Relaxed structures: Ag2CuAl2

In Ag2CuAl2, every Al atom was replaced by Ga, In or Sn. Each began in the structure of Ag2CuAl2, and the atoms and the lattice relaxed within its symmetry.

Ag2CuAl2 (C2/m), relaxed in PBEsol (VASP):
{"group": "C2/m", "cell": {"a": 8.707, "b": 3.794, "c": 6.243, "beta": 133.74}, "sites": [["Ag", "4i", 0.2061, 0.5, 0.1179], ["Al", "4i", 0.094, 0, 0.3033], ["Cu", "2d", 0, 0.5, 0.5]]}

Ag2CuAl2 (C2/m), relaxed in SOGGA (VASP):
{"group": "C2/m", "cell": {"a": 8.683, "b": 3.785, "c": 6.211, "beta": 133.74}, "sites": [["Ag", "4i", 0.2057, 0.5, 0.1167], ["Al", "4i", 0.094, 0, 0.3032], ["Cu", "2d", 0, 0.5, 0.5]]}

Ag2CuAl2 (C2/m), relaxed in r2SCAN (GPAW):
{"group": "C2/m", "cell": {"a": 8.743, "b": 3.831, "c": 6.268, "beta": 133.74}, "sites": [["Ag", "4i", 0.2068, 0.5, 0.1182], ["Al", "4i", 0.0962, 0, 0.3044], ["Cu", "2d", 0, 0.5, 0.5]]}

Ag2CuGa2 (C2/m), unstable to distortion according to a learned potential, relaxed in SOGGA (VASP):
{"group": "C2/m", "cell": {"a": 8.693, "b": 3.806, "c": 6.211, "beta": 133.12}, "sites": [["Ag", "4i", 0.0925, 0.5, 0.8845], ["Cu", "2c", 0, 0, 0.5], ["Ga", "4i", 0.2073, 0, 0.306]]}

Ag2CuGa2 (C2/m), unstable to distortion according to a learned potential, relaxed in r2SCAN (GPAW):
{"group": "C2/m", "cell": {"a": 8.713, "b": 3.895, "c": 6.206, "beta": 132.11}, "sites": [["Ag", "4i", 0.093, 0.5, 0.8819], ["Cu", "2c", 0, 0, 0.5], ["Ga", "4i", 0.2046, 0, 0.3073]]}

Ag2CuIn2 (C2/m), relaxed in PBEsol (VASP):
{"group": "C2/m", "cell": {"a": 10.567, "b": 3.069, "c": 7.233, "beta": 129.66}, "sites": [["Ag", "4i", 0.2435, 0.5, 0.163], ["Cu", "2d", 0, 0.5, 0.5], ["In", "4i", 0.0646, 0, 0.2658]]}

Ag2CuIn2 (C2/m), relaxed in SOGGA (VASP):
{"group": "C2/m", "cell": {"a": 10.503, "b": 3.066, "c": 7.22, "beta": 130.33}, "sites": [["Ag", "4i", 0.241, 0.5, 0.1596], ["Cu", "2d", 0, 0.5, 0.5], ["In", "4i", 0.0661, 0, 0.2682]]}

Ag2CuIn2 (C2/m), relaxed in r2SCAN (GPAW):
{"group": "C2/m", "cell": {"a": 10.821, "b": 2.976, "c": 7.331, "beta": 127.17}, "sites": [["Ag", "4i", 0.2487, 0.5, 0.1716], ["Cu", "2d", 0, 0.5, 0.5], ["In", "4i", 0.0576, 0, 0.2558]]}

Ag2CuSn2 (C2/m), unstable to distortion according to a learned potential, relaxed in SOGGA (VASP):
{"group": "C2/m", "cell": {"a": 9.396, "b": 4.089, "c": 6.396, "beta": 130.94}, "sites": [["Ag", "4i", 0.1905, 0.5, 0.2985], ["Cu", "2d", 0, 0.5, 0.5], ["Sn", "4i", 0.0776, 0, 0.8453]]}

Ag2CuSn2 (C2/m), unstable to distortion according to a learned potential, relaxed in r2SCAN (GPAW):
{"group": "C2/m", "cell": {"a": 9.276, "b": 4.111, "c": 6.413, "beta": 125.19}, "sites": [["Ag", "4i", 0.1952, 0.5, 0.3094], ["Cu", "2d", 0, 0.5, 0.5], ["Sn", "4i", 0.0666, 0, 0.8293]]}

Ag2CuSn2 (C2/m), held on the lattice of Ag2CuAl2, relaxed in PBEsol (VASP):
{"group": "C2/m", "cell": {"a": 8.707, "b": 3.793, "c": 6.244, "beta": 133.73}, "sites": [["Ag", "4i", 0.1997, 0.5, 0.0989], ["Cu", "2d", 0, 0.5, 0.5], ["Sn", "4i", 0.0889, 0, 0.305]]}

Ag2CuSn2 (C2/m), held on the lattice of Ag2CuAl2, relaxed in SOGGA (VASP):
{"group": "C2/m", "cell": {"a": 8.682, "b": 3.784, "c": 6.212, "beta": 133.74}, "sites": [["Ag", "4i", 0.1997, 0.5, 0.0988], ["Cu", "2d", 0, 0.5, 0.5], ["Sn", "4i", 0.089, 0, 0.305]]}

Ag2CuSn2 (C2/m), held on the lattice of Ag2CuAl2, relaxed in r2SCAN (GPAW):
{"group": "C2/m", "cell": {"a": 8.744, "b": 3.831, "c": 6.268, "beta": 133.74}, "sites": [["Ag", "4i", 0.1999, 0.5, 0.0983], ["Cu", "2d", 0, 0.5, 0.5], ["Sn", "4i", 0.0901, 0, 0.3056]]}
